Monoclinic InAl4AsSbP3 from first principles

This crystal was built from GaAl4AsSb4 (Imm2; itself made from AlSb by substitution) by replacing Ga by In, then replacing 75% of the Sb by P in an ordered pattern.

VASP relaxed the cell in HSE06, with PBE PAW potentials (Al, P, As, In_d, Sb_GW), a 450 eV cutoff, Gaussian smearing of 0.02 eV, 25% exact exchange screened at 0.2 1/Å, and energies, forces and stresses corrected to twice the k-points along each axis by r2SCAN's change. A copy was also relaxed with r2SCAN (VASP).

Computing times, on virtual CPUs of a shared Intel Xeon server
Method | k-points | One run
HSE06 (VASP) | 3×3×3 | 5.3 min on 4 CPUs
r2SCAN (VASP) | 6×6×6 | 4 min on 2 CPUs
r2SCAN+D3(BJ) (VASP) | 6×6×6 | 7.9 min on 1 CPU
mTASK (VASP) | 6×6×6 | 33 min on 1 CPU
r2SCANh (VASP) | 3×3×3 | 2.8 min on 6 CPUs
One run is the wall time to compute the 10-atom cell from scratch, at fixed geometry with those k-points, plus any analysis of its bands, orbitals and charges, which differs between methods. Semilocal runs correct the energies, forces and stresses of HSE06 (VASP) for a coarse k-mesh, and a single run's time leaves them out.

Spin-orbit coupling is left out of the properties listed below, though the crystal holds Sb. The formation energy's elemental references include orthorhombic P. The HSE06 k-mesh is coarse, which can put its gap about 0.1 eV off.

data_InAl4AsSbP3
_symmetry_space_group_name_H-M 'Cm'
_symmetry_Int_Tables_number 8
_cell_length_a 21.052
_cell_length_b 4.042
_cell_length_c 5.732
_cell_angle_alpha 90
_cell_angle_beta 105.64
_cell_angle_gamma 90
loop_
_atom_site_label
_atom_site_fract_x
_atom_site_fract_y
_atom_site_fract_z
Al1 0.8933 0 0.8785
Al2 0.3076 0 0.2951
Al3 0.7027 0 0.7454
Al4 0.0963 0 0.0824
In1 0.5007 0 0.5017
As1 0.9952 0 0.2118
P1 0.3962 0 0.6519
P2 0.8038 0 0.0605
Sb1 0.2013 0 0.4576
P3 0.6029 0 0.865

Method | Band gap (eV) | Formation energy (eV/atom) | Volume per atom (Å³)
HSE06 | 1.52 | −0.518 | 23.49
r2SCAN | 1.13 | −0.527 | 23.53

In HSE06 the gap is direct. PBEsol in the program VASP disagrees on the formation energy, giving −0.360 eV/atom. mTASK in the program VASP disagrees on the band gap, giving 1.91 eV.

At 0 K, the machine-learned potential PET-OMat-S finds no imaginary vibration in a supercell of 80 atoms. Its HSE06 energy of mixing from InAl4AsSb4 and InAl4AsP4 in the Imm2 structure is +32 meV/atom.